Orthorhombic VNi3RuSi3 from first principles

VNi3RuSi3 was derived from VRu4Si3 (P4/mmm) by replacing 75% of the Ru by Ni in an ordered pattern.

VASP relaxed the cell in PBEsol, with PBE PAW potentials (Si, V_sv, Ni, Ru_pv), a 500 eV cutoff, Gaussian smearing of 0.1 eV. A copy was also relaxed with the machine-learned potential PET-OMat-S.

Computing times, on virtual CPUs of a shared Intel Xeon server
Method | k-points | One run
PBEsol (VASP) | 6×6×6 | 1.9 min on 6 CPUs
PET-OMat-S | n/a | under 1 s on 1 CPU
One run is the wall time to compute the 16-atom cell from scratch, at fixed geometry with those k-points, plus any analysis of its bands, orbitals and charges, which differs between methods.

The properties listed below are for a state with no moment on Ni. The density of states is a broadened average over interpolated bands, and can be 20% or more from the value at the Fermi level itself.

The crystal is orthorhombic (I212121). Its primitive cell in POSCAR format:
VNi3RuSi3
1.0
-3.8144 3.8144 0
-3.819 -3.819 0
3.8167 0.0023 6.338
Si V Ni Ru
6 2 6 2
Direct
0.25 0.2381 0.5
0.75 0.7619 0.5
0.9883 0.5 0
0.5117 0 0
0.25 0.7582 0.5
0.75 0.2418 0.5
0.9878 0 0
0.5122 0.5 0
0.3894 0.8894 0.2788
0.9002 0.4002 0.3004
0.6211 0.1211 0.7422
0.8789 0.8789 0.2578
0.1106 0.1106 0.7212
0.5998 0.5998 0.6996
0.1253 0.6253 0.7505
0.3747 0.3747 0.2495

Property | Method and value
Formation energy (eV/atom) | PBEsol gives −0.470, PET-OMat-S gives −0.392
Volume per atom (Å³) | PBEsol gives 11.54, PET-OMat-S gives 11.88
Bulk modulus (GPa) | PET-OMat-S gives 192
Density of states within 0.4 eV of E_F (states/eV per atom) | PBEsol gives 0.66

It has no band gap in PBEsol, and the states at the Fermi level are mainly V d and Ni d.

At 0 K, PET-OMat-S finds no imaginary vibration in a supercell of 64 atoms. Its PBEsol energy of mixing from VRu4Si3 and VNi4Si3 in the P4/mmm structure is +27 meV/atom.